Relaxed structures: Li2Se

Films of Li2Se with (110) faces were cut to different thicknesses. Each has the bulk's composition, and bare surfaces. The in-plane lattice was held at the bulk's, and all atoms relaxed.

Li2Se (Fm-3m), relaxed in PBE+D3(BJ) (GPAW):
{"group": "Fm-3m", "cell": {"a": 5.879}, "sites": [["Li", "8c", 0.25, 0.25, 0.25], ["Se", "4a", 0, 0, 0]]}

The (110) surface of Li2Se (Fm-3m), 4.3 Å film, relaxed in r2SCAN (VASP):
6
Lattice="4.2249 0 0 0 5.975 0 0 0 15.129" pbc="T T F"
Se 2.112 2.987 6.601
Li 0 1.639 6.652
Li 0 4.336 6.652
Se 0 0 8.528
Li 2.112 1.349 8.477
Li 2.112 4.626 8.477

The (110) surface of Li2Se (Fm-3m), 4.3 Å film, relaxed in PBE (VASP):
6
Lattice="4.2461 0 0 0 6.0049 0 0 0 15.129" pbc="T T F"
Se 2.123 3.002 6.594
Li 0 1.654 6.653
Li 0 4.351 6.653
Se 0 0 8.535
Li 2.123 1.349 8.476
Li 2.123 4.656 8.476

The (110) surface of Li2Se (Fm-3m), 8.5 Å film, relaxed in r2SCAN (VASP):
12
Lattice="4.2249 0 0 0 5.975 0 0 0 19.3869" pbc="T T F"
Se 2.112 2.987 6.562
Li 0 1.656 6.655
Li 0 4.319 6.655
Se 0 0 8.585
Li 2.112 1.505 8.637
Li 2.112 4.47 8.637
Li 0 1.483 10.75
Li 0 4.492 10.75
Se 2.112 2.987 10.802
Li 2.112 1.331 12.732
Li 2.112 4.644 12.732
Se 0 0 12.825

The (110) surface of Li2Se (Fm-3m), 8.5 Å film, relaxed in PBE (VASP):
12
Lattice="4.2461 0 0 0 6.0049 0 0 0 19.3869" pbc="T T F"
Se 2.123 3.002 6.542
Li 0 1.665 6.659
Li 0 4.34 6.659
Se 0 0 8.58
Li 2.123 1.518 8.631
Li 2.123 4.486 8.631
Li 0 1.484 10.756
Se 2.123 3.002 10.807
Li 0 4.521 10.756
Li 2.123 1.338 12.728
Li 2.123 4.667 12.728
Se 0 0 12.845

The (110) surface of Li2Se (Fm-3m), 12.8 Å film, relaxed in r2SCAN (VASP) (doubtful):
18
Lattice="4.2249 0 0 0 5.975 0 0 0 23.6449" pbc="T T F"
Se 2.112 2.987 6.563
Li 0 1.661 6.668
Li 0 4.314 6.668
Se 0 0 8.606
Li 2.112 1.508 8.644
Li 2.112 4.467 8.644
Li 0 1.488 10.758
Se 2.112 2.987 10.782
Li 0 4.486 10.758
Se 0 0 12.863
Li 2.112 1.499 12.887
Li 2.112 4.476 12.887
Li 0 1.479 15.001
Se 2.112 2.987 15.039
Li 0 4.496 15.001
Li 2.112 1.326 16.977
Li 2.112 4.649 16.977
Se 0 0 17.082

The (110) surface of Li2Se (Fm-3m), 12.8 Å film, relaxed in PBE (VASP):
18
Lattice="4.2461 0 0 0 6.0049 0 0 0 23.6449" pbc="T T F"
Se 2.123 3.002 6.535
Li 0 1.665 6.663
Li 0 4.34 6.663
Se 0 0 8.595
Li 2.123 1.522 8.629
Li 2.123 4.483 8.629
Li 0 1.503 10.753
Se 2.123 3.002 10.78
Li 0 4.502 10.753
Se 0 0 12.864
Li 2.123 1.499 12.892
Li 2.123 4.506 12.892
Li 0 1.48 15.016
Se 2.123 3.002 15.049
Li 0 4.525 15.016
Li 2.123 1.337 16.982
Li 2.123 4.668 16.982
Se 0 0 17.11

The (110) surface of Li2Se (Fm-3m), 17.0 Å film, relaxed in r2SCAN (VASP):
24
Lattice="4.2249 0 0 0 5.975 0 0 0 27.9028" pbc="T T F"
Se 2.112 2.987 6.556
Li 0 1.659 6.659
Li 0 4.316 6.659
Se 0 0 8.605
Li 2.112 1.509 8.636
Li 2.112 4.466 8.636
Li 0 1.495 10.759
Se 2.112 2.987 10.779
Li 0 4.48 10.759
Se 0 0 12.881
Li 2.112 1.492 12.89
Li 2.112 4.483 12.89
Li 0 1.495 15.013
Se 2.112 2.987 15.022
Li 0 4.48 15.013
Se 0 0 17.124
Li 2.112 1.492 17.144
Li 2.112 4.483 17.144
Li 0 1.479 19.266
Se 2.112 2.987 19.298
Li 0 4.496 19.266
Li 2.112 1.329 21.244
Li 2.112 4.646 21.244
Se 0 0 21.347

The (110) surface of Li2Se (Fm-3m), 17.0 Å film, relaxed in PBE (VASP):
24
Lattice="4.2461 0 0 0 6.0049 0 0 0 27.9028" pbc="T T F"
Se 2.123 3.002 6.539
Li 0 1.666 6.67
Li 0 4.339 6.67
Se 0 0 8.603
Li 2.123 1.523 8.634
Li 2.123 4.482 8.634
Li 0 1.504 10.76
Se 2.123 3.002 10.781
Li 0 4.501 10.76
Se 0 0 12.88
Li 2.123 1.502 12.894
Li 2.123 4.503 12.894
Li 0 1.5 15.009
Se 2.123 3.002 15.023
Li 0 4.504 15.009
Se 0 0 17.122
Li 2.123 1.499 17.142
Li 2.123 4.506 17.142
Li 0 1.48 19.269
Se 2.123 3.002 19.299
Li 0 4.525 19.269
Li 2.123 1.337 21.233
Li 2.123 4.668 21.233
Se 0 0 21.364

The (110) surface of Li2Se (Fm-3m), 17.0 Å film, relaxed in PBE+D3(BJ) (GPAW):
24
Lattice="4.1571 0 0 0 5.879 0 0 0 27.9028" pbc="T T F"
Se 2.079 2.939 6.563
Li 0 1.6 6.701
Li 0 4.279 6.701
Se 0 0 8.656
Li 2.079 1.506 8.668
Li 2.079 4.373 8.668
Li 0 1.462 10.78
Se 2.079 2.939 10.797
Li 0 4.417 10.78
Se 0 0 12.889
Li 2.079 1.484 12.897
Li 2.079 4.395 12.897
Li 0 1.456 15.006
Se 2.079 2.939 15.014
Li 0 4.423 15.006
Se 0 0 17.106
Li 2.079 1.477 17.122
Li 2.079 4.402 17.122
Li 0 1.434 19.235
Se 2.079 2.939 19.247
Li 0 4.445 19.235
Li 2.079 1.339 21.202
Li 2.079 4.54 21.202
Se 0 0 21.34
